Crystal record: TiSn2PtSe8 (C2/m)

This crystal was built from ZrSn2PtS8 (C2/m; itself made from SnS2 by substitution) by replacing S by Se, then replacing Zr by Ti.

VASP relaxed the cell in r2SCAN, with PBE PAW potentials (Ti_sv, Se, Sn_d, Pt), a 450 eV cutoff, Gaussian smearing of 0.02 eV. That geometry also served for the hybrid HSE06 (VASP). A copy was also relaxed with PBEsol (VASP) and the machine-learned potential MACE-MPA-0.

Computing times, on virtual CPUs of a shared Intel Xeon server
Method | k-points | One run
r2SCAN (VASP) | 4×4×4 | 4.9 min on 2 CPUs
PBEsol (VASP) | 4×4×4 | 2.9 min on 2 CPUs
rSCAN (VASP) | 4×4×4 | 7.3 min on 2 CPUs
HSE06 (VASP) | 2×2×3 | 7.4 min on 2 CPUs
MACE-MPA-0 | n/a | under 1 s on 1 CPU
One run is the wall time to compute the 12-atom cell from scratch, at fixed geometry with those k-points, plus any analysis of its bands, orbitals and charges, which differs between methods.

Spin-orbit coupling is left out of the properties listed below, though the crystal holds Pt.

The crystal is monoclinic (C2/m). Its primitive cell in POSCAR format:
TiSn2PtSe8
1.0
3.6566 3.8682 -5.3143
3.6566 -3.8682 -5.3143
-7.3606 0 -0.0612
Se Ti Sn Pt
8 1 2 1
Direct
0.2386 0.2386 0.7518
0.2318 0.7651 0.2419
0.2353 0.2353 0.2302
0.7651 0.2318 0.2419
0.7614 0.7614 0.2482
0.7682 0.2349 0.7581
0.7647 0.7647 0.7698
0.2349 0.7682 0.7581
0 0 0.5
0 0.5 0.5
0.5 0 0.5
0 0 0

Ti has 6 Se at 2.55 to 2.61 Å; Sn has 6 Se at 2.69 to 2.74 Å; Pt has 6 Se at 2.52 to 2.54 Å.

Method | Band gap (eV) | Formation energy (eV/atom) | Volume per atom (Å³) | Bulk modulus (GPa)
r2SCAN | 0.24 | −0.607 | 25.36 | n/a
HSE06 | 0.56 | n/a | n/a | n/a
PBEsol | 0.00 | −0.505 | 24.43 | n/a
MACE-MPA-0 | n/a | −0.513 | 25.94 | 28

At 0 K, MACE-MPA-0 finds it unstable, with imaginary vibration at the zone centre (down to 60i cm⁻¹).